TiV2CrC4 (R3m)

TiV2CrC4 was built from ZrNb2CrC4 (R3m; itself made from ZrNb3C4 by substitution) by replacing Nb by V, then replacing Zr by Ti.

Method
VASP relaxed the cell in PBEsol, with PBE PAW potentials (C, Ti_sv, V_sv, Cr_pv), a 520 eV cutoff, Gaussian smearing of 0.1 eV. A copy was also relaxed with the machine-learned potential SevenNet-l3i5 and r2SCAN (VASP).

Computing times, on virtual CPUs of a shared Intel Xeon server
Method | k-points | One run
PBEsol (VASP) | 15×15×15 | not given
r2SCAN (VASP) | 15×15×15 | not given
SevenNet-l3i5 | n/a | under 1 s on 1 CPU
PBEsol+DMFT (w2dynamics) | 14×14×14 | 21 min on 16 CPUs
One run is the wall time to compute the 8-atom cell from scratch, at fixed geometry with those k-points, plus any analysis of its bands, orbitals and charges, which differs between methods. DMFT's k-points and times are for primitive cells, which can have fewer atoms, and one run covers its bands and all the iterations of its loop.

The properties listed below are for a state with no moment on Cr. The formation energy's elemental references include diamond-cubic C. The density of states is a broadened average over interpolated bands, and can be 20% or more from the value at the Fermi level itself. A review of the runs doubts the volume per atom, density of states and formation energy from r2SCAN (VASP), as a missing or small moment may come from starting with too little spin, or none.

Properties
Property | Method and value
Formation energy (eV/atom) | PBEsol gives −0.479, SevenNet-l3i5 gives −0.462, r2SCAN gives −0.493
Volume per atom (Å³) | PBEsol gives 8.85, SevenNet-l3i5 gives 9.12, r2SCAN gives 9.05
Bulk modulus (GPa) | SevenNet-l3i5 gives 339
Density of states at E_F (states/eV per atom) | PBEsol gives 0.50, r2SCAN gives 0.49

It has no band gap in PBEsol, and the states at the Fermi level are mainly Cr d and V d. Dynamical mean-field theory (PBEsol+DMFT in w2dynamics; U = 4.5 eV and J = 0.7 eV on Cr d; U = 3.7 eV and J = 0.57 eV on Ti d; U = 4.9 eV and J = 0.64 eV on V d) describes the paramagnet at 600 K. Such results depend on U and J. The paramagnet is a Fermi liquid. It has a mass enhancement of 1.3 and no large unscreened d moment.

Stability
At 0 K, SevenNet-l3i5 finds it unstable, with imaginary vibration in a supercell of 32 atoms (down to 53i cm⁻¹).

Structure
data_TiV2CrC4
_symmetry_space_group_name_H-M 'R3m'
_symmetry_Int_Tables_number 160
_cell_length_a 2.923
_cell_length_b 2.923
_cell_length_c 28.697
_cell_angle_alpha 90
_cell_angle_beta 90
_cell_angle_gamma 120
loop_
_atom_site_label
_atom_site_fract_x
_atom_site_fract_y
_atom_site_fract_z
C1 0 0 0.3768
C2 0 0 0.1264
C3 0 0 0.6214
C4 0 0 0.8753
Cr1 0 0 0.2491
Ti1 0 0 0.999
V1 0 0 0.5
V2 0 0 0.752